Relaxed structures: NaAgH2O2

Biaxial strain was applied to NaAgH2O2 in the (010) plane. Positive strain is tensile. Indices refer to the conventional cell of the ordered crystal (Pma2). The atoms and the rest of the lattice relaxed, so that the only stress is the imposed one.

NaAgH2O2 (Pma2), -1.2% biaxial strain in the (010) plane, relaxed in PBEsol (VASP):
{"group": "Pma2", "cell": {"a": 6.163, "b": 6.734, "c": 2.902}, "sites": [["Ag", "2a", 0, 0, 0.0658], ["H", "2c", 0.25, 0.2553, 0.411], ["H", "2c", 0.25, 0.7653, 0.5099], ["Na", "2b", 0, 0.5, 0.1449], ["O", "2c", 0.25, 0.3332, 0.6982], ["O", "2c", 0.25, 0.778, 0.1703]]}

NaAgH2O2 (Pma2), +1.2% biaxial strain in the (010) plane, relaxed in PBEsol (VASP):
{"group": "Pma2", "cell": {"a": 6.313, "b": 6.608, "c": 2.972}, "sites": [["Ag", "2a", 0, 0, 0.0685], ["H", "2c", 0.25, 0.2516, 0.4256], ["H", "2c", 0.25, 0.7667, 0.4995], ["Na", "2b", 0, 0.5, 0.139], ["O", "2c", 0.25, 0.3356, 0.699], ["O", "2c", 0.25, 0.7811, 0.1684]]}

NaAgH2O2 (Pma2), +2.4% biaxial strain in the (010) plane, relaxed in PBEsol (VASP):
{"group": "Pma2", "cell": {"a": 6.387, "b": 6.545, "c": 3.008}, "sites": [["Ag", "2a", 0, 0, 0.0705], ["H", "2c", 0.25, 0.2502, 0.4326], ["H", "2c", 0.25, 0.7671, 0.4942], ["Na", "2b", 0, 0.5, 0.1358], ["O", "2c", 0.25, 0.3372, 0.6994], ["O", "2c", 0.25, 0.783, 0.1675]]}

NaAgH2O2 (Pma2), +2.4% biaxial strain in the (010) plane, other dimensions held, relaxed in PBEsol (VASP):
{"group": "Pma2", "cell": {"a": 6.387, "b": 6.667, "c": 3.008}, "sites": [["Ag", "2a", 0, 0, 0.0914], ["H", "2c", 0.25, 0.2579, 0.4295], ["H", "2c", 0.25, 0.7645, 0.4919], ["Na", "2b", 0, 0.5, 0.1318], ["O", "2c", 0.25, 0.3481, 0.6878], ["O", "2c", 0.25, 0.7885, 0.1676]]}
